Relaxed structures: Pt8GeSi7

Biaxial strain was applied to Pt8GeSi7 in the (100) plane. Positive strain is tensile. Indices refer to the conventional cell of the ordered crystal (Pm). The atoms and the rest of the lattice relaxed, so that the only stress is the imposed one.

Pt8GeSi7 (Pm), relaxed in PBEsol (VASP):
{"group": "Pm", "cell": {"a": 5.608, "b": 7.239, "c": 5.934, "beta": 90.09}, "sites": [["Ge", "1a", 0.1786, 0, 0.5876], ["Pt", "1a", 0.5014, 0, 0.3002], ["Pt", "1a", 0.9944, 0, 0.1861], ["Pt", "1b", 0.4976, 0.5, 0.3062], ["Pt", "1b", 0.9982, 0.5, 0.1969], ["Pt", "2c", 0.5053, 0.2539, 0.6927], ["Pt", "2c", 0.9994, 0.2578, 0.813], ["Si", "1a", 0.678, 0, 0.9118], ["Si", "1b", 0.1795, 0.5, 0.585], ["Si", "1b", 0.6796, 0.5, 0.9178], ["Si", "2c", 0.3208, 0.2496, 0.0839], ["Si", "2c", 0.8209, 0.2501, 0.4146]]}

Pt8GeSi7 (Pm), -3% biaxial strain in the (100) plane, relaxed in PBEsol (VASP):
{"group": "Pm", "cell": {"a": 5.756, "b": 7.022, "c": 5.809, "beta": 90.2}, "sites": [["Ge", "1a", 0.5855, 0, 0.1806], ["Pt", "1a", 0.1867, 0, 0.994], ["Pt", "1a", 0.3015, 0, 0.5049], ["Pt", "1b", 0.1971, 0.5, 0.0009], ["Pt", "1b", 0.3057, 0.5, 0.5003], ["Pt", "2c", 0.6916, 0.2535, 0.504], ["Pt", "2c", 0.813, 0.2576, 0.9947], ["Si", "1a", 0.9143, 0, 0.6775], ["Si", "1b", 0.5832, 0.5, 0.1812], ["Si", "1b", 0.9209, 0.5, 0.679], ["Si", "2c", 0.0803, 0.2491, 0.3199], ["Si", "2c", 0.4177, 0.2507, 0.8221]]}

Pt8GeSi7 (Pm), -1.5% biaxial strain in the (100) plane, relaxed in PBEsol (VASP):
{"group": "Pm", "cell": {"a": 5.699, "b": 7.13, "c": 5.845, "beta": 90.13}, "sites": [["Ge", "1a", 0.179, 0, 0.5864], ["Pt", "1a", 0.5031, 0, 0.3012], ["Pt", "1a", 0.9945, 0, 0.1862], ["Pt", "1b", 0.4988, 0.5, 0.3063], ["Pt", "1b", 0.9993, 0.5, 0.1967], ["Pt", "2c", 0.5045, 0.2536, 0.6919], ["Pt", "2c", 0.9974, 0.2576, 0.8131], ["Si", "1a", 0.6774, 0, 0.9132], ["Si", "1b", 0.1797, 0.5, 0.5838], ["Si", "1b", 0.6787, 0.5, 0.9193], ["Si", "2c", 0.321, 0.2494, 0.0821], ["Si", "2c", 0.822, 0.2504, 0.4163]]}

Pt8GeSi7 (Pm), +1.5% biaxial strain in the (100) plane, relaxed in PBEsol (VASP):
{"group": "Pm", "cell": {"a": 5.525, "b": 7.347, "c": 6.023, "beta": 90.06}, "sites": [["Ge", "1a", 0.1784, 0, 0.5886], ["Pt", "1a", 0.5001, 0, 0.2989], ["Pt", "1a", 0.9944, 0, 0.1861], ["Pt", "1b", 0.4966, 0.5, 0.3059], ["Pt", "1b", 0.9973, 0.5, 0.1975], ["Pt", "2c", 0.001, 0.2582, 0.8128], ["Pt", "2c", 0.5062, 0.2543, 0.6936], ["Si", "1a", 0.6789, 0, 0.9105], ["Si", "1b", 0.1799, 0.5, 0.5863], ["Si", "1b", 0.6809, 0.5, 0.9164], ["Si", "2c", 0.3201, 0.2498, 0.0855], ["Si", "2c", 0.8194, 0.2499, 0.4129]]}

Pt8GeSi7 (Pm), +3% biaxial strain in the (100) plane, relaxed in PBEsol (VASP):
{"group": "Pm", "cell": {"a": 5.454, "b": 7.456, "c": 6.112, "beta": 90.02}, "sites": [["Ge", "1a", 0.1789, 0, 0.5893], ["Pt", "1a", 0.4987, 0, 0.297], ["Pt", "1a", 0.994, 0, 0.1862], ["Pt", "1b", 0.4954, 0.5, 0.3056], ["Pt", "1b", 0.9962, 0.5, 0.1984], ["Pt", "2c", 0.003, 0.2587, 0.8123], ["Pt", "2c", 0.5075, 0.2547, 0.695], ["Si", "1a", 0.6802, 0, 0.9093], ["Si", "1b", 0.181, 0.5, 0.5877], ["Si", "1b", 0.683, 0.5, 0.9152], ["Si", "2c", 0.3187, 0.25, 0.0872], ["Si", "2c", 0.8172, 0.2499, 0.4112]]}

Pt8GeSi7 (Pm), +3% biaxial strain in the (100) plane, other dimensions held, relaxed in PBEsol (VASP):
{"group": "Pm", "cell": {"a": 5.608, "b": 7.456, "c": 6.112, "beta": 90.1}, "sites": [["Ge", "1a", 0.182, 0, 0.5891], ["Pt", "1a", 0.4945, 0, 0.2946], ["Pt", "1a", 0.9885, 0, 0.1884], ["Pt", "1b", 0.4914, 0.5, 0.3039], ["Pt", "1b", 0.9922, 0.5, 0.1999], ["Pt", "2c", 0.0061, 0.2591, 0.8116], ["Pt", "2c", 0.5116, 0.2545, 0.6957], ["Si", "1a", 0.6812, 0, 0.9104], ["Si", "1b", 0.1833, 0.5, 0.587], ["Si", "1b", 0.6852, 0.5, 0.9156], ["Si", "2c", 0.317, 0.2502, 0.0859], ["Si", "2c", 0.8161, 0.2501, 0.4123]]}
